Monoclinic MoNb2Si3Ge3 from first principles

MoNb2Si3Ge3 was modelled from TiNb2Ge6 (C222) by replacing 50% of the Ge by Si in an ordered pattern, then replacing Ti by Mo.

How was it computed?
The geometry is from r2SCAN (500 eV cutoff) under symmetry constraints. Values from the hybrid HSE06, PBEsol and the machine-learned potential SevenNet-l3i5 follow a separate relaxation.

Computing times, on virtual CPUs of a shared AMD EPYC server
Method | k-points | One run
r2SCAN | 8×8×5 | 1.7 min on 1 CPU
PBEsol | 8×8×5 | 59 s on 1 CPU
r2SCAN+SOC | 8×8×5 | 2.4 min on 2 CPUs
HSE06 | 8×8×5 | 1.7 min on 6 CPUs
SevenNet-l3i5 | n/a | under 1 s on 1 CPU
One run is the wall time to compute the 9-atom cell from scratch, at fixed geometry with those k-points, plus any analysis of its bands, orbitals and charges, which differs between methods.

HSE06 tends to make a metal's bands too wide and its moments too large, so a GGA is often nearer to measurement. The density of states is a broadened average over interpolated bands, and can be 20% or more from the value at the Fermi level itself.

Where are the atoms?
The crystal is monoclinic (C2). Its primitive cell in fractional coordinates:
a, b, c = 4.852, 4.852, 6.635 Å; α, β, γ = 90°, 90°, 120.49°
Mo 0.9981 0.0019 0
Si 0.663 0.337 0
Si 0.1769 0.3346 0.3301
Si 0.6654 0.8231 0.6699
Ge 0.3365 0.6635 0
Ge 0.8224 0.6642 0.3313
Ge 0.3358 0.1776 0.6687
Nb 0.9987 0.4968 0.6649
Nb 0.5032 0.0013 0.3351

What does the calculation predict?
Property | Method and value
Formation energy (eV/atom) | r2SCAN gives −0.336, HSE06 gives −0.417, PBEsol gives −0.470, SevenNet-l3i5 gives −0.361
Volume per atom (Å³) | r2SCAN gives 14.96, HSE06 gives 14.79, PBEsol gives 14.75, SevenNet-l3i5 gives 15.30
Bulk modulus (GPa) | SevenNet-l3i5 gives 144
Density of states at E_F (states/eV per atom) | r2SCAN gives 0.30, HSE06 gives 0.21, PBEsol gives 0.34

It has no band gap in r2SCAN, and the states at the Fermi level are mainly Nb d and Mo d. It has none in HSE06 either.

What is known of its stability?
At 0 K, SevenNet-l3i5 finds no imaginary vibration in a supercell of 72 atoms.